Relaxed structures: LiIO3

One point defect at a time was put into LiIO3: Li vacancy; I vacancy; F interstitial. The perfect cell has 30 atoms. Its lattice was held, and the atoms relaxed.

LiIO3 (P63), relaxed in PBE (Quantum ESPRESSO):
{"group": "P6_3", "cell": {"a": 5.533, "c": 5.296}, "sites": [["I", "2b", "1/3", "2/3", 0.9996], ["Li", "2a", 0, 0, 0.0719], ["O", "6c", 0.0875, 0.7483, 0.8397]]}

A neutral Li vacancy in LiIO3 (P63), 30-atom cell, relaxed in PBE (Quantum ESPRESSO):
{"group": "R3", "cell": {"a": 9.583, "c": 15.888}, "sites": [["I", "9b", 0.0012, 0.6624, 0.8322], ["I", "9b", 0.0053, 0.3358, 0.6677], ["Li", "3a", 0, 0, 0.1183], ["Li", "3a", 0, 0, 0.2989], ["Li", "3a", 0, 0, 0.4744], ["Li", "3a", 0, 0, 0.6485], ["Li", "3a", 0, 0, 0.8438], ["O", "9b", 0.0622, 0.8622, 0.5501], ["O", "9b", 0.0653, 0.8519, 0.8886], ["O", "9b", 0.0745, 0.8675, 0.2179], ["O", "9b", 0.189, 0.4489, 0.7308], ["O", "9b", 0.195, 0.4628, 0.0496], ["O", "9b", 0.1974, 0.4589, 0.383]]}

A neutral F interstitial in LiIO3 (P63), 30-atom cell, spin-polarized, relaxed in PBE (Quantum ESPRESSO):
31
Lattice="5.5329 0 5.2961 -2.7665 4.7916 5.2961 -2.7665 -4.7916 5.2961" pbc="T T T"
Li -0.229 -0.026 0.46
Li -0.038 -0.111 3.074
O -1.844 -0.547 3.984
O 3.717 -0.419 4.484
O -2.229 -3.25 4.608
O 0.625 1.924 4.586
O 0.885 -0.857 4.676
I -2.678 -1.59 5.227
Li 0.308 0.424 5.919
O -1.486 1.034 6.391
O -3.196 3.159 7.029
O 4.428 1.307 7.104
O -1.132 -4.298 7.281
O 1.705 0.477 7.255
O 1.555 -3.455 7.355
O -0.51 -1.514 7.407
I -2.66 1.539 7.697
I 2.873 1.663 8.024
I -0.046 -3.11 8.178
O -0.455 2.281 8.499
Li 0.311 0.011 8.631
O -4.299 -1.072 9.814
O 1.109 -1.488 9.887
O -1.584 -0.118 9.989
F 1.118 1.182 10.085
I -0.283 3.054 10.178
I -2.742 -1.343 10.744
Li 0.152 -0.156 11.184
O -0.459 -1.569 12.505
O 1.536 0.36 12.537
Li 0.015 0.121 13.756
